Relaxed structures: Pt3PdGe2Si2

Biaxial strain was applied to Pt3PdGe2Si2 in the (010) plane. Positive strain is tensile. Indices refer to the conventional cell of the ordered crystal (Pm). The atoms and the rest of the lattice relaxed, so that the only stress is the imposed one.

Pt3PdGe2Si2 (Pm), relaxed in r2SCAN (VASP):
{"group": "Pm", "cell": {"a": 5.674, "b": 3.629, "c": 6.111, "beta": 90.09}, "sites": [["Ge", "1a", 0.1847, 0, 0.5844], ["Ge", "1b", 0.8164, 0.5, 0.4147], ["Pd", "1a", 0.496, 0, 0.294], ["Pt", "1a", 0.0017, 0, 0.1848], ["Pt", "1b", 0.5059, 0.5, 0.7072], ["Pt", "1b", 0.9984, 0.5, 0.8161], ["Si", "1a", 0.6855, 0, 0.9193], ["Si", "1b", 0.3114, 0.5, 0.0795]]}

Pt3PdGe2Si2 (Pm), relaxed in LDA (VASP):
{"group": "Pm", "cell": {"a": 5.614, "b": 3.607, "c": 6.033, "beta": 90.13}, "sites": [["Ge", "1a", 0.1838, 0, 0.585], ["Ge", "1b", 0.816, 0.5, 0.4124], ["Pd", "1a", 0.4996, 0, 0.2976], ["Pt", "1a", 0.0051, 0, 0.1836], ["Pt", "1b", 0.5022, 0.5, 0.7035], ["Pt", "1b", 0.9957, 0.5, 0.8172], ["Si", "1a", 0.6839, 0, 0.918], ["Si", "1b", 0.3137, 0.5, 0.0826]]}

Pt3PdGe2Si2 (Pm), -0.75% biaxial strain in the (010) plane, relaxed in r2SCAN (VASP):
{"group": "Pm", "cell": {"a": 5.632, "b": 3.659, "c": 6.066, "beta": 90.09}, "sites": [["Ge", "1a", 0.1837, 0, 0.586], ["Ge", "1b", 0.8171, 0.5, 0.4126], ["Pd", "1a", 0.4969, 0, 0.295], ["Pt", "1a", 0.0024, 0, 0.1845], ["Pt", "1b", 0.5049, 0.5, 0.7064], ["Pt", "1b", 0.998, 0.5, 0.8164], ["Si", "1a", 0.6845, 0, 0.9176], ["Si", "1b", 0.3126, 0.5, 0.0815]]}

Pt3PdGe2Si2 (Pm), -0.75% biaxial strain in the (010) plane, relaxed in LDA (VASP):
{"group": "Pm", "cell": {"a": 5.572, "b": 3.64, "c": 5.988, "beta": 90.13}, "sites": [["Ge", "1a", 0.1829, 0, 0.587], ["Ge", "1b", 0.8167, 0.5, 0.4101], ["Pd", "1a", 0.5003, 0, 0.2985], ["Pt", "1a", 0.0056, 0, 0.1832], ["Pt", "1b", 0.5015, 0.5, 0.7028], ["Pt", "1b", 0.9954, 0.5, 0.8175], ["Si", "1a", 0.6829, 0, 0.916], ["Si", "1b", 0.3148, 0.5, 0.0849]]}

Pt3PdGe2Si2 (Pm), +0.75% biaxial strain in the (010) plane, relaxed in r2SCAN (VASP):
{"group": "Pm", "cell": {"a": 5.717, "b": 3.598, "c": 6.157, "beta": 90.09}, "sites": [["Ge", "1a", 0.1855, 0, 0.5828], ["Ge", "1b", 0.8158, 0.5, 0.4167], ["Pd", "1a", 0.495, 0, 0.2929], ["Pt", "1a", 0.001, 0, 0.1852], ["Pt", "1b", 0.5069, 0.5, 0.708], ["Pt", "1b", 0.9989, 0.5, 0.816], ["Si", "1a", 0.6864, 0, 0.921], ["Si", "1b", 0.3104, 0.5, 0.0774]]}

Pt3PdGe2Si2 (Pm), +0.75% biaxial strain in the (010) plane, relaxed in LDA (VASP):
{"group": "Pm", "cell": {"a": 5.656, "b": 3.574, "c": 6.078, "beta": 90.13}, "sites": [["Ge", "1a", 0.1847, 0, 0.5832], ["Ge", "1b", 0.8154, 0.5, 0.4146], ["Pd", "1a", 0.4988, 0, 0.2967], ["Pt", "1a", 0.0046, 0, 0.1839], ["Pt", "1b", 0.5031, 0.5, 0.7042], ["Pt", "1b", 0.996, 0.5, 0.817], ["Si", "1a", 0.6849, 0, 0.92], ["Si", "1b", 0.3126, 0.5, 0.0804]]}

Pt3PdGe2Si2 (Pm), +1.5% biaxial strain in the (010) plane, relaxed in r2SCAN (VASP):
{"group": "Pm", "cell": {"a": 5.759, "b": 3.568, "c": 6.203, "beta": 90.09}, "sites": [["Ge", "1a", 0.1864, 0, 0.5813], ["Ge", "1b", 0.8153, 0.5, 0.4187], ["Pd", "1a", 0.4939, 0, 0.2916], ["Pt", "1a", 0.0001, 0, 0.1856], ["Pt", "1b", 0.5081, 0.5, 0.709], ["Pt", "1b", 0.9994, 0.5, 0.8157], ["Si", "1a", 0.6875, 0, 0.9227], ["Si", "1b", 0.3093, 0.5, 0.0755]]}

Pt3PdGe2Si2 (Pm), +1.5% biaxial strain in the (010) plane, relaxed in LDA (VASP):
{"group": "Pm", "cell": {"a": 5.698, "b": 3.542, "c": 6.124, "beta": 90.13}, "sites": [["Ge", "1a", 0.1856, 0, 0.5815], ["Ge", "1b", 0.8147, 0.5, 0.4167], ["Pd", "1a", 0.498, 0, 0.2957], ["Pt", "1a", 0.0041, 0, 0.1844], ["Pt", "1b", 0.5039, 0.5, 0.7049], ["Pt", "1b", 0.9963, 0.5, 0.8167], ["Si", "1a", 0.6859, 0, 0.9217], ["Si", "1b", 0.3115, 0.5, 0.0783]]}

Pt3PdGe2Si2 (Pm), +1.5% biaxial strain in the (010) plane, other dimensions held, relaxed in r2SCAN (VASP):
{"group": "Pm", "cell": {"a": 5.759, "b": 3.628, "c": 6.203, "beta": 90.09}, "sites": [["Ge", "1a", 0.1871, 0, 0.5837], ["Ge", "1b", 0.8145, 0.5, 0.4161], ["Pd", "1a", 0.4922, 0, 0.2906], ["Pt", "1a", 0.9985, 0, 0.1855], ["Pt", "1b", 0.0011, 0.5, 0.8154], ["Pt", "1b", 0.5099, 0.5, 0.7107], ["Si", "1a", 0.6886, 0, 0.9205], ["Si", "1b", 0.308, 0.5, 0.0775]]}

Pt3PdGe2Si2 (Pm), +1.5% biaxial strain in the (010) plane, other dimensions held, relaxed in LDA (VASP):
{"group": "Pm", "cell": {"a": 5.698, "b": 3.607, "c": 6.124, "beta": 90.13}, "sites": [["Ge", "1a", 0.1864, 0, 0.584], ["Ge", "1b", 0.8139, 0.5, 0.4141], ["Pd", "1a", 0.4965, 0, 0.2947], ["Pt", "1a", 0.0024, 0, 0.1844], ["Pt", "1b", 0.5056, 0.5, 0.7066], ["Pt", "1b", 0.998, 0.5, 0.8164], ["Si", "1a", 0.687, 0, 0.9193], ["Si", "1b", 0.3102, 0.5, 0.0806]]}
